BiSbO4 (Cmmm)

BiSbO4 was built from BiNbO4 (Cmmm; itself made from VO2 by substitution) by replacing Nb by Sb.

Method
VASP relaxed the cell in PBE, with PBE PAW potentials (O, Sb, Bi_d), a 520 eV cutoff, Gaussian smearing of 0.1 eV. A copy was also relaxed with the machine-learned potential PET-OMat-S.

Computing times, on virtual CPUs of a shared server
Method | k-points | One run
PBE (VASP) | 8×8×12 | 2.7 min on 1 CPU
PET-OMat-S | n/a | under 1 s on 1 CPU
One run is the wall time to compute the 6-atom cell from scratch, at fixed geometry with those k-points, plus any analysis of its bands, orbitals and charges, which differs between methods.

Spin-orbit coupling is left out of the properties listed below, though the crystal holds Bi.

Structure
The crystal is orthorhombic (Cmmm). Its primitive cell in extended XYZ format, in Å:
6
Lattice="3.717 -3.5975 0 3.717 3.5975 0 0 0 3.3096" pbc="T T T"
O 3.717 -1.625 0
O 3.717 1.625 0
O 6.142 0 1.655
O 1.292 0 1.655
Sb 0 0 0
Bi 3.717 0 1.655

Bi has 6 O at 2.32 to 2.42 Å; Sb has 6 O at 1.97 to 2.10 Å.

Properties
Band gap (eV): PBE gives 0.82
Formation energy (eV/atom): PBE gives −1.272
Volume per atom (Å³): PBE gives 14.75, PET-OMat-S gives 14.74
Bulk modulus (GPa): PET-OMat-S gives 139
Harmonic-mean electron mass (m_e): PBE gives 0.371
Harmonic-mean hole mass (m_e): PBE gives 0.71

In PBE the gap is indirect; the valence edge is mainly O p; the conduction edge is mainly O p and Sb s. Local-orbital PBE in the program CP2K disagrees on the band gap, giving 0.45 eV.

Stability
At 0 K, PET-OMat-S finds a vibration that is very soft or unstable.